Relaxed structures: Pd8TeS

Biaxial strain was applied to Pd8TeS in the (001) plane. Positive strain is tensile. The atoms and the rest of the lattice relaxed, so that the only stress is the imposed one.

Pd8TeS (P-4), relaxed in HSE12s:
{"group": "P-4", "cell": {"a": 5.271, "c": 5.707}, "sites": [["Pd", "4h", 0.1423, 0.2799, 0.3523], ["Pd", "4h", 0.2427, 0.3734, 0.8332], ["S", "1d", 0.5, 0.5, 0.5], ["Te", "1a", 0, 0, 0]]}

Pd8TeS (P-4), -0.8% biaxial strain in the (001) plane, relaxed in r2SCAN:
{"group": "P-4", "cell": {"a": 5.251, "c": 5.79}, "sites": [["Pd", "4h", 0.1362, 0.2773, 0.3567], ["Pd", "4h", 0.2445, 0.3795, 0.8341], ["S", "1d", 0.5, 0.5, 0.5], ["Te", "1a", 0, 0, 0]]}

Pd8TeS (P-4), -0.8% biaxial strain in the (001) plane, relaxed in PBEsol:
{"group": "P-4", "cell": {"a": 5.191, "c": 5.744}, "sites": [["Pd", "4h", 0.1351, 0.2771, 0.3584], ["Pd", "4h", 0.2453, 0.382, 0.8339], ["S", "1d", 0.5, 0.5, 0.5], ["Te", "1a", 0, 0, 0]]}

Pd8TeS (P-4), -0.8% biaxial strain in the (001) plane, relaxed in r2SCAN+SOC:
{"group": "P-4", "cell": {"a": 5.25, "c": 5.793}, "sites": [["Pd", "4h", 0.1362, 0.2773, 0.3568], ["Pd", "4h", 0.2447, 0.3795, 0.834], ["S", "1d", 0.5, 0.5, 0.5], ["Te", "1a", 0, 0, 0]]}

Pd8TeS (P-4), -0.8% biaxial strain in the (001) plane, relaxed in HSE06:
{"group": "P-4", "cell": {"a": 5.235, "c": 5.771}, "sites": [["Pd", "4h", 0.1408, 0.2783, 0.3542], ["Pd", "4h", 0.2438, 0.375, 0.8329], ["S", "1d", 0.5, 0.5, 0.5], ["Te", "1a", 0, 0, 0]]}

Pd8TeS (P-4), -0.8% biaxial strain in the (001) plane, relaxed in HSE12s:
{"group": "P-4", "cell": {"a": 5.229, "c": 5.769}, "sites": [["Pd", "4h", 0.1423, 0.2786, 0.3534], ["Pd", "4h", 0.2433, 0.3733, 0.8328], ["S", "1d", 0.5, 0.5, 0.5], ["Te", "1a", 0, 0, 0]]}

Pd8TeS (P-4), -1.6% biaxial strain in the (001) plane, relaxed in r2SCAN:
{"group": "P-4", "cell": {"a": 5.208, "c": 5.866}, "sites": [["Pd", "4h", 0.136, 0.2754, 0.3574], ["Pd", "4h", 0.2459, 0.3789, 0.8332], ["S", "1d", 0.5, 0.5, 0.5], ["Te", "1a", 0, 0, 0]]}

Pd8TeS (P-4), -1.6% biaxial strain in the (001) plane, relaxed in PBEsol:
{"group": "P-4", "cell": {"a": 5.15, "c": 5.818}, "sites": [["Pd", "4h", 0.1349, 0.2752, 0.359], ["Pd", "4h", 0.2467, 0.3815, 0.8329], ["S", "1d", 0.5, 0.5, 0.5], ["Te", "1a", 0, 0, 0]]}

Pd8TeS (P-4), -1.6% biaxial strain in the (001) plane, relaxed in r2SCAN+SOC:
{"group": "P-4", "cell": {"a": 5.208, "c": 5.868}, "sites": [["Pd", "4h", 0.136, 0.2753, 0.3574], ["Pd", "4h", 0.246, 0.3789, 0.8332], ["S", "1d", 0.5, 0.5, 0.5], ["Te", "1a", 0, 0, 0]]}

Pd8TeS (P-4), -1.6% biaxial strain in the (001) plane, relaxed in HSE06:
{"group": "P-4", "cell": {"a": 5.193, "c": 5.839}, "sites": [["Pd", "4h", 0.1407, 0.2768, 0.3552], ["Pd", "4h", 0.2447, 0.3747, 0.8325], ["S", "1d", 0.5, 0.5, 0.5], ["Te", "1a", 0, 0, 0]]}

Pd8TeS (P-4), -1.6% biaxial strain in the (001) plane, relaxed in HSE12s:
{"group": "P-4", "cell": {"a": 5.186, "c": 5.838}, "sites": [["Pd", "4h", 0.1423, 0.2772, 0.3545], ["Pd", "4h", 0.2441, 0.373, 0.8325], ["S", "1d", 0.5, 0.5, 0.5], ["Te", "1a", 0, 0, 0]]}

Pd8TeS (P-4), -2.4% biaxial strain in the (001) plane, relaxed in r2SCAN:
{"group": "P-4", "cell": {"a": 5.166, "c": 5.946}, "sites": [["Pd", "4h", 0.1359, 0.2734, 0.358], ["Pd", "4h", 0.2473, 0.3784, 0.8326], ["S", "1d", 0.5, 0.5, 0.5], ["Te", "1a", 0, 0, 0]]}

Pd8TeS (P-4), -2.4% biaxial strain in the (001) plane, relaxed in PBEsol:
{"group": "P-4", "cell": {"a": 5.108, "c": 5.898}, "sites": [["Pd", "4h", 0.1347, 0.2731, 0.3595], ["Pd", "4h", 0.2482, 0.3809, 0.8323], ["S", "1d", 0.5, 0.5, 0.5], ["Te", "1a", 0, 0, 0]]}

Pd8TeS (P-4), -2.4% biaxial strain in the (001) plane, relaxed in r2SCAN+SOC:
{"group": "P-4", "cell": {"a": 5.165, "c": 5.949}, "sites": [["Pd", "4h", 0.1359, 0.2734, 0.3581], ["Pd", "4h", 0.2474, 0.3784, 0.8325], ["S", "1d", 0.5, 0.5, 0.5], ["Te", "1a", 0, 0, 0]]}

Pd8TeS (P-4), -2.4% biaxial strain in the (001) plane, relaxed in HSE06:
{"group": "P-4", "cell": {"a": 5.151, "c": 5.914}, "sites": [["Pd", "4h", 0.1406, 0.2752, 0.3562], ["Pd", "4h", 0.2457, 0.3743, 0.832], ["S", "1d", 0.5, 0.5, 0.5], ["Te", "1a", 0, 0, 0]]}

Pd8TeS (P-4), -2.4% biaxial strain in the (001) plane, relaxed in HSE12s:
{"group": "P-4", "cell": {"a": 5.144, "c": 5.912}, "sites": [["Pd", "4h", 0.1422, 0.2757, 0.3556], ["Pd", "4h", 0.245, 0.3726, 0.8321], ["S", "1d", 0.5, 0.5, 0.5], ["Te", "1a", 0, 0, 0]]}

Pd8TeS (P-4), -2.4% biaxial strain in the (001) plane, other dimensions held, relaxed in r2SCAN:
{"group": "P-4", "cell": {"a": 5.166, "c": 5.721}, "sites": [["Pd", "4h", 0.1337, 0.277, 0.3577], ["Pd", "4h", 0.2436, 0.3822, 0.835], ["S", "1d", 0.5, 0.5, 0.5], ["Te", "1a", 0, 0, 0]]}

Pd8TeS (P-4), -2.4% biaxial strain in the (001) plane, other dimensions held, relaxed in PBEsol:
{"group": "P-4", "cell": {"a": 5.108, "c": 5.674}, "sites": [["Pd", "4h", 0.1328, 0.2769, 0.3591], ["Pd", "4h", 0.2443, 0.3844, 0.8348], ["S", "1d", 0.5, 0.5, 0.5], ["Te", "1a", 0, 0, 0]]}

Pd8TeS (P-4), -2.4% biaxial strain in the (001) plane, other dimensions held, relaxed in r2SCAN+SOC:
{"group": "P-4", "cell": {"a": 5.165, "c": 5.723}, "sites": [["Pd", "4h", 0.1337, 0.277, 0.3577], ["Pd", "4h", 0.2437, 0.3822, 0.835], ["S", "1d", 0.5, 0.5, 0.5], ["Te", "1a", 0, 0, 0]]}

Pd8TeS (P-4), -2.4% biaxial strain in the (001) plane, other dimensions held, relaxed in HSE06:
{"group": "P-4", "cell": {"a": 5.151, "c": 5.709}, "sites": [["Pd", "4h", 0.1378, 0.2778, 0.3557], ["Pd", "4h", 0.2432, 0.3782, 0.8339], ["S", "1d", 0.5, 0.5, 0.5], ["Te", "1a", 0, 0, 0]]}

Pd8TeS (P-4), -2.4% biaxial strain in the (001) plane, other dimensions held, relaxed in HSE12s:
{"group": "P-4", "cell": {"a": 5.144, "c": 5.709}, "sites": [["Pd", "4h", 0.1391, 0.278, 0.355], ["Pd", "4h", 0.2428, 0.3766, 0.8338], ["S", "1d", 0.5, 0.5, 0.5], ["Te", "1a", 0, 0, 0]]}
